Relaxed structures: InAlAsSb

In InAlAsSb, one Al atom in 8 (next to 3 As and 1 Sb) was replaced by Sn or Pb. All runs used one cell of 32 atoms, in which the atoms and the lattice relaxed.

Sn substituting for Al (next to 3 As and 1 Sb) in InAlAsSb (Pm), 1 in 8, relaxed in r2SCAN (VASP):
32
Lattice="5.0665 0 7.0988 -7.5899 8.7345 -0.0069 -7.5899 -8.7345 -0.0069" pbc="T T T"
Sb -7.471 -4.391 2.563
Sb -7.485 0 2.579
Sb -7.471 4.391 2.563
Sb -3.861 -6.549 2.722
Sb -3.897 -2.186 2.708
Sb 0.088 0 2.743
Sb -3.897 2.186 2.708
Sb -3.861 6.549 2.722
In -8.822 -2.205 3.608
In -8.822 2.205 3.608
Al -5.047 -4.375 3.667
In -1.296 -2.226 3.665
Al -5.055 0 3.664
Al 2.555 0 3.652
In -1.296 2.226 3.665
Al -5.047 4.375 3.667
As -4.932 -4.407 6.147
As -4.955 0 6.148
As 2.431 0 6.106
As -4.932 4.407 6.147
As -1.239 -6.397 6.246
As -1.239 6.397 6.246
As -1.42 -2.181 6.297
As -1.42 2.181 6.297
Al -2.528 -4.345 6.968
In -6.245 -2.217 6.994
In 1.189 -2.214 6.984
Sn -10.126 0 6.964
Al -2.551 0 6.974
In -6.245 2.217 6.994
In 1.189 2.214 6.984
Al -2.528 4.345 6.968

Sn substituting for Al (next to 3 As and 1 Sb) in InAlAsSb (Pm), 1 in 8, relaxed in PBEsol (VASP):
32
Lattice="5.0576 0 7.0865 -7.5612 8.7087 -0.0179 -7.5612 -8.7087 -0.0179" pbc="T T T"
Sb -7.439 -4.377 2.543
Sb -7.439 4.377 2.543
Sb -7.452 0 2.552
Sb -3.84 -6.525 2.704
Sb -3.875 -2.179 2.69
Sb 0.095 0 2.744
Sb -3.875 2.179 2.69
Sb -3.84 6.525 2.704
In -8.783 -2.195 3.582
Al -5.032 0 3.647
Al 2.561 0 3.648
In -8.783 2.195 3.582
Al -5.025 -4.358 3.652
In -1.286 -2.222 3.652
In -1.286 2.222 3.652
Al -5.025 4.358 3.652
As -4.914 -4.393 6.131
As -4.931 0 6.129
As 2.439 0 6.106
As -4.914 4.393 6.131
As -1.226 -6.398 6.225
As -1.226 6.398 6.225
As -1.401 -2.18 6.275
As -1.401 2.18 6.275
Al -2.512 -4.341 6.943
Sn -10.081 0 6.944
Al -2.529 0 6.944
Al -2.512 4.341 6.943
In -6.214 -2.206 6.966
In 1.193 -2.208 6.965
In -6.214 2.206 6.966
In 1.193 2.208 6.965

Pb substituting for Al (next to 3 As and 1 Sb) in InAlAsSb (Pm), 1 in 8, relaxed in r2SCAN (VASP):
32
Lattice="5.065 0 7.1133 -7.5909 8.7545 -0.0047 -7.5909 -8.7545 -0.0047" pbc="T T T"
Sb -7.471 -4.419 2.559
Sb -7.492 0 2.593
Sb -7.471 4.419 2.559
Sb -3.858 -6.566 2.728
Sb -3.9 -2.193 2.721
Sb -3.9 2.193 2.721
Sb -3.858 6.566 2.728
Sb 0.075 0 2.816
In -8.811 -2.228 3.604
In -8.811 2.228 3.604
Al -5.05 -4.39 3.672
In -1.302 -2.237 3.695
Al -5.058 0 3.674
Al 2.552 0 3.658
In -1.302 2.237 3.695
Al -5.05 4.39 3.672
As 2.356 0 6.098
As -1.201 -6.338 6.225
As -4.928 -4.427 6.156
As -4.965 0 6.161
As -4.928 4.427 6.156
As -1.201 6.338 6.225
As -1.435 -2.179 6.327
As -1.435 2.179 6.327
Al -2.522 -4.349 6.98
In -6.236 -2.237 7.011
In 1.176 -2.224 7.007
Pb -10.127 0 6.981
Al -2.563 0 7.001
In -6.236 2.237 7.011
In 1.176 2.224 7.007
Al -2.522 4.349 6.98

Pb substituting for Al (next to 3 As and 1 Sb) in InAlAsSb (Pm), 1 in 8, relaxed in PBEsol (VASP):
32
Lattice="5.0563 0 7.0972 -7.5637 8.7284 -0.0148 -7.5637 -8.7284 -0.0148" pbc="T T T"
Sb -7.44 -4.406 2.538
Sb -7.44 4.406 2.538
Sb -7.459 0 2.565
Sb -3.836 -6.542 2.71
Sb -3.878 -2.185 2.702
Sb -3.878 2.185 2.702
Sb -3.836 6.542 2.71
Sb 0.084 0 2.817
In -8.773 -2.218 3.576
In -8.773 2.218 3.576
Al -5.028 -4.374 3.655
In -1.293 -2.234 3.681
Al -5.035 0 3.654
Al 2.563 0 3.65
In -1.293 2.234 3.681
Al -5.028 4.374 3.655
As -4.912 -4.413 6.138
As -4.943 0 6.14
As 2.365 0 6.095
As -4.912 4.413 6.138
As -1.192 -6.344 6.205
As -1.192 6.344 6.205
As -1.418 -2.178 6.304
As -1.418 2.178 6.304
Al -2.509 -4.344 6.951
In -6.208 -2.225 6.98
In 1.179 -2.218 6.984
Pb -10.087 0 6.962
Al -2.544 0 6.967
In -6.208 2.225 6.98
In 1.179 2.218 6.984
Al -2.509 4.344 6.951
